Relaxed structures: LaGaSe2

In LaGaSe2, a fraction x of the Se atoms was replaced by Te. Every composition used one cell of 8 atoms with 4 of these sites, and the atoms and the lattice relaxed.

LaGaSe2 (Pmc21), relaxed in LDA (VASP):
{"group": "Pmc2_1", "cell": {"a": 4.185, "b": 5.755, "c": 7.771}, "sites": [["Ga", "2b", 0.5, 0.4639, 0.1628], ["La", "2a", 0, 0.1288, 0.9997], ["Se", "2a", 0, 0.3752, 0.3618], ["Se", "2b", 0.5, 0.1147, 0.7198]]}

LaGaSe2 (Pmc21), relaxed in HISS (our DFT code):
{"group": "Pmc2_1", "cell": {"a": 4.228, "b": 5.845, "c": 8.016}, "sites": [["Ga", "2b", 0.5, 0.462, 0.1689], ["La", "2a", 0, 0.1292, 0.9991], ["Se", "2a", 0, 0.3741, 0.357], ["Se", "2b", 0.5, 0.1221, 0.7191]]}

La2Ga2TeSe3 (Pm), relaxed in PBEsol (our DFT code):
{"group": "Pm", "cell": {"a": 5.927, "b": 4.236, "c": 7.92, "beta": 90.43}, "sites": [["Ga", "1b", 0.4804, 0.5, 0.8639], ["Ga", "1b", 0.5302, 0.5, 0.3375], ["La", "1a", 0.1235, 0, 0.9996], ["La", "1a", 0.8711, 0, 0.4905], ["Se", "1a", 0.6212, 0, 0.135], ["Se", "1b", 0.1138, 0.5, 0.2753], ["Se", "1b", 0.8847, 0.5, 0.7769], ["Te", "1a", 0.3752, 0, 0.6331]]}

LaGaTeSe (Pmc21), relaxed in PBEsol (our DFT code):
{"group": "Pmc2_1", "cell": {"a": 4.257, "b": 6.035, "c": 8.026}, "sites": [["Ga", "2b", 0.5, 0.4853, 0.1345], ["La", "2a", 0, 0.1239, 0.0101], ["Se", "2b", 0.5, 0.1162, 0.7285], ["Te", "2a", 0, 0.3774, 0.371]]}

LaGaTeSe (Pmc21), relaxed in r2SCAN (our DFT code):
{"group": "Pmc2_1", "cell": {"a": 4.315, "b": 6.112, "c": 8.214}, "sites": [["Ga", "2b", 0.5, 0.4796, 0.1465], ["La", "2a", 0, 0.1266, 0.0062], ["Se", "2b", 0.5, 0.1212, 0.7243], ["Te", "2a", 0, 0.3758, 0.367]]}

LaGaTeSe (Pmc21), relaxed in LDA (VASP):
{"group": "Pmc2_1", "cell": {"a": 4.216, "b": 5.996, "c": 7.973}, "sites": [["Ga", "2b", 0.5, 0.4839, 0.1352], ["La", "2a", 0, 0.1243, 0.01], ["Se", "2b", 0.5, 0.1172, 0.7278], ["Te", "2a", 0, 0.377, 0.3711]]}

LaGaTeSe (Pmc21), relaxed in HISS (our DFT code):
{"group": "Pmc2_1", "cell": {"a": 4.288, "b": 6.079, "c": 8.214}, "sites": [["Ga", "2b", 0.5, 0.4772, 0.1494], ["La", "2a", 0, 0.1262, 0.0055], ["Se", "2b", 0.5, 0.1233, 0.7233], ["Te", "2a", 0, 0.3754, 0.3659]]}

La2Ga2Te3Se (Pm), relaxed in PBEsol (our DFT code):
{"group": "Pm", "cell": {"a": 6.117, "b": 4.332, "c": 8.148, "beta": 90.27}, "sites": [["Ga", "1b", 0.4761, 0.5, 0.8562], ["Ga", "1b", 0.5434, 0.5, 0.3545], ["La", "1a", 0.1239, 0, 0.9827], ["La", "1a", 0.8654, 0, 0.5041], ["Se", "1b", 0.877, 0.5, 0.7767], ["Te", "1a", 0.3721, 0, 0.6302], ["Te", "1a", 0.6247, 0, 0.1308], ["Te", "1b", 0.1174, 0.5, 0.2767]]}

La2Ga2Te3Se (Pm), relaxed in r2SCAN (our DFT code):
{"group": "Pm", "cell": {"a": 6.202, "b": 4.386, "c": 8.363, "beta": 90.24}, "sites": [["Ga", "1b", 0.4732, 0.5, 0.8477], ["Ga", "1b", 0.5473, 0.5, 0.3446], ["La", "1a", 0.1257, 0, 0.9857], ["La", "1a", 0.8632, 0, 0.5061], ["Se", "1b", 0.8718, 0.5, 0.7787], ["Te", "1a", 0.3705, 0, 0.6356], ["Te", "1a", 0.6261, 0, 0.1339], ["Te", "1b", 0.1221, 0.5, 0.2796]]}

LaGaTe2 (Pmc21), relaxed in PBEsol (our DFT code):
{"group": "Pmc2_1", "cell": {"a": 4.425, "b": 6.194, "c": 8.238}, "sites": [["Ga", "2b", 0.5, 0.4502, 0.1513], ["La", "2a", 0, 0.1348, 0.0054], ["Te", "2a", 0, 0.3699, 0.368], ["Te", "2b", 0.5, 0.1241, 0.7194]]}

LaGaTe2 (Pmc21), relaxed in r2SCAN (our DFT code):
{"group": "Pmc2_1", "cell": {"a": 4.474, "b": 6.29, "c": 8.474}, "sites": [["Ga", "2b", 0.5, 0.4486, 0.1587], ["La", "2a", 0, 0.1364, 0.0039], ["Te", "2a", 0, 0.3685, 0.3634], ["Te", "2b", 0.5, 0.1286, 0.7181]]}

LaGaTe2 (Pmc21), relaxed in LDA (VASP):
{"group": "Pmc2_1", "cell": {"a": 4.383, "b": 6.154, "c": 8.188}, "sites": [["Ga", "2b", 0.5, 0.4485, 0.152], ["La", "2a", 0, 0.1354, 0.0053], ["Te", "2a", 0, 0.3692, 0.3682], ["Te", "2b", 0.5, 0.1255, 0.7186]]}

LaGaTe2 (Pmc21), relaxed in HISS (our DFT code):
{"group": "Pmc2_1", "cell": {"a": 4.444, "b": 6.257, "c": 8.452}, "sites": [["Ga", "2b", 0.5, 0.4489, 0.159], ["La", "2a", 0, 0.1356, 0.0038], ["Te", "2a", 0, 0.3684, 0.3633], ["Te", "2b", 0.5, 0.1299, 0.718]]}
